Relaxed structures: VSnSe4

Sheets with different numbers of (100) layers were taken from layered VSnSe4, stacked as in the bulk. Indices refer to the conventional cell of the ordered crystal (C2/m). On the hexagonal axes of the simpler crystal in which V and Sn aren't told apart, (100) is of the type {0001}. Each sheet stands free in vacuum, and its atoms and in-plane lattice relaxed.

A sheet of VSnSe4 (C2/m), 1 layer, spin-polarized, relaxed in PBE+D3(BJ) (VASP):
6
Lattice="6.5794 0 0 0 3.5032 0 0 0 16.0699" pbc="T T F"
Se 4.314 0 6.52
Se 1.35 1.752 6.451
Sn 0 0 8.035
V 3.29 1.752 8.035
Se 2.266 0 9.55
Se 5.23 1.752 9.619

A sheet of VSnSe4 (C2/m), 2 layers, spin-polarized, relaxed in PBE+D3(BJ) (VASP):
12
Lattice="6.638 0 0 0 3.4991 0 0 0 21.6982" pbc="T T F"
Se 1.448 1.75 6.363
Se 4.279 0 6.472
Sn 6.617 0 7.818
V 3.323 1.75 8.09
Se 2.233 0 9.472
Se 5.31 1.75 9.493
Se 4.467 0 12.205
Se 0.906 1.75 12.226
V 6.454 0 13.608
Sn 3.16 1.75 13.88
Se 5.498 1.75 15.226
Se 1.691 0 15.335
